Relaxed structures: Nb6SnSe8

In Nb6SnSe8, one Se atom in 16 (6-fold site) was replaced by S, Cl or Br. All runs used one cell of 30 atoms, in which the atoms and the lattice relaxed.

Nb6SnSe8 (P-3), relaxed in PBEsol (VASP):
{"group": "P-3", "cell": {"a": 9.911, "c": 3.447}, "sites": [["Nb", "6g", 0.1085, 0.6205, 0.7517], ["Se", "2d", "1/3", "2/3", 0.2509], ["Se", "6g", 0.0584, 0.3345, 0.7475], ["Sn", "1a", 0, 0, 0]]}

Nb6SnSe8 (P-3), relaxed in r2SCAN (VASP):
{"group": "P-3", "cell": {"a": 10.091, "c": 3.481}, "sites": [["Nb", "6g", 0.105, 0.4877, 0.2485], ["Se", "2d", "1/3", "2/3", 0.7494], ["Se", "6g", 0.0582, 0.7213, 0.2515], ["Sn", "1a", 0, 0, 0]]}

S substituting for Se (6-fold site) in Nb6SnSe8 (P-3), 1 in 16, relaxed in PBEsol (VASP):
{"group": "P3", "cell": {"a": 9.869, "c": 6.882}, "sites": [["Nb", "3d", 0.0457, 0.8261, 0.3867], ["Nb", "3d", 0.0457, 0.8259, 0.8671], ["Nb", "3d", 0.1516, 0.4406, 0.1255], ["Nb", "3d", 0.1549, 0.4434, 0.6251], ["S", "1a", 0, 0, 0.6272], ["Se", "1a", 0, 0, 0.1262], ["Se", "1b", "1/3", "2/3", 0.374], ["Se", "1b", "1/3", "2/3", 0.8772], ["Se", "3d", 0.0009, 0.6091, 0.6271], ["Se", "3d", 0.0022, 0.6169, 0.1274], ["Se", "3d", 0.3346, 0.0594, 0.3765], ["Se", "3d", 0.3351, 0.0594, 0.8732], ["Sn", "1c", "2/3", "1/3", 0.5009], ["Sn", "1c", "2/3", "1/3", 0.9685]]}

Cl substituting for Se (6-fold site) in Nb6SnSe8 (P-3), 1 in 16, relaxed in PBEsol (VASP):
{"group": "P3", "cell": {"a": 9.917, "c": 6.884}, "sites": [["Cl", "1a", 0, 0, 0.6233], ["Nb", "3d", 0.0452, 0.818, 0.3679], ["Nb", "3d", 0.0457, 0.8185, 0.8779], ["Nb", "3d", 0.1537, 0.4381, 0.6213], ["Nb", "3d", 0.1562, 0.4415, 0.122], ["Se", "1a", 0, 0, 0.1224], ["Se", "1b", "1/3", "2/3", 0.3746], ["Se", "1b", "1/3", "2/3", 0.8694], ["Se", "3d", 0.0005, 0.6065, 0.1234], ["Se", "3d", 0.3281, 0.056, 0.3702], ["Se", "3d", 0.3295, 0.0566, 0.8726], ["Se", "3d", 0.3911, 0.3904, 0.6233], ["Sn", "1c", "2/3", "1/3", 0.0164], ["Sn", "1c", "2/3", "1/3", 0.5582]]}

Br substituting for Se (6-fold site) in Nb6SnSe8 (P-3), 1 in 16, relaxed in PBEsol (VASP):
{"group": "P3", "cell": {"a": 9.945, "c": 6.91}, "sites": [["Br", "1a", 0, 0, 0.6235], ["Nb", "3d", 0.0451, 0.8153, 0.364], ["Nb", "3d", 0.0458, 0.8158, 0.8825], ["Nb", "3d", 0.1544, 0.4384, 0.6214], ["Nb", "3d", 0.158, 0.4426, 0.1223], ["Se", "1a", 0, 0, 0.1225], ["Se", "1b", "1/3", "2/3", 0.3758], ["Se", "1b", "1/3", "2/3", 0.8687], ["Se", "3d", 0.0004, 0.603, 0.1238], ["Se", "3d", 0.3268, 0.054, 0.3695], ["Se", "3d", 0.3285, 0.0547, 0.8738], ["Se", "3d", 0.3911, 0.3904, 0.6236], ["Sn", "1c", "2/3", "1/3", 0.0103], ["Sn", "1c", "2/3", "1/3", 0.5567]]}

Br substituting for Se (6-fold site) in Nb6SnSe8 (P-3), 1 in 16, relaxed in r2SCAN (VASP):
{"group": "P3", "cell": {"a": 10.136, "c": 6.997}, "sites": [["Br", "1b", "1/3", "2/3", 0.6203], ["Nb", "3d", 0.0995, 0.6194, 0.8817], ["Nb", "3d", 0.0995, 0.6208, 0.3585], ["Nb", "3d", 0.4898, 0.1017, 0.6192], ["Nb", "3d", 0.4936, 0.1066, 0.1193], ["Se", "1b", "1/3", "2/3", 0.1196], ["Se", "1c", "2/3", "1/3", 0.3737], ["Se", "1c", "2/3", "1/3", 0.8654], ["Se", "3d", 0.0596, 0.3443, 0.8715], ["Se", "3d", 0.0603, 0.3466, 0.367], ["Se", "3d", 0.3318, 0.2764, 0.6203], ["Se", "3d", 0.3343, 0.2688, 0.1199], ["Sn", "1a", 0, 0, 0.0447], ["Sn", "1a", 0, 0, 0.6045]]}
